Relaxed structures: HfZr2Ta5Si4

In HfZr2Ta5Si4, every Hf atom was replaced by Ti or Nb. Each began in the structure of HfZr2Ta5Si4, and the atoms and the lattice relaxed within its symmetry.

HfZr2Ta5Si4 (Cmm2), relaxed in PBEsol (VASP):
{"group": "Cmm2", "cell": {"a": 5.113, "b": 8.97, "c": 8.744}, "sites": [["Hf", "2b", 0, 0.5, 0.4113], ["Si", "4c", 0.25, 0.25, 0.4997], ["Si", "4c", 0.25, 0.25, 0.9979], ["Ta", "2a", 0, 0, 0.9149], ["Ta", "4e", 0, 0.1592, 0.2489], ["Ta", "4e", 0, 0.3407, 0.7499], ["Zr", "2a", 0, 0, 0.5933], ["Zr", "2b", 0, 0.5, 0.0877]]}

TiZr2Ta5Si4 (Cmm2), relaxed in PBEsol (VASP):
{"group": "Cmm2", "cell": {"a": 5.087, "b": 8.889, "c": 8.703}, "sites": [["Si", "4c", 0.25, 0.25, 0.4964], ["Si", "4c", 0.25, 0.25, 0.9978], ["Ta", "2a", 0, 0, 0.9142], ["Ta", "4e", 0, 0.1587, 0.2484], ["Ta", "4e", 0, 0.3407, 0.7487], ["Ti", "2b", 0, 0.5, 0.4175], ["Zr", "2a", 0, 0, 0.5903], ["Zr", "2b", 0, 0.5, 0.0954]]}

NbZr2Ta5Si4 (Cmm2), relaxed in PBEsol (VASP):
{"group": "Cmm2", "cell": {"a": 5.103, "b": 8.877, "c": 8.735}, "sites": [["Nb", "2b", 0, 0.5, 0.416], ["Si", "4c", 0.25, 0.25, 0.4974], ["Si", "4c", 0.25, 0.25, 0.9978], ["Ta", "2a", 0, 0, 0.9154], ["Ta", "4e", 0, 0.1614, 0.2482], ["Ta", "4e", 0, 0.3387, 0.7491], ["Zr", "2a", 0, 0, 0.591], ["Zr", "2b", 0, 0.5, 0.0927]]}
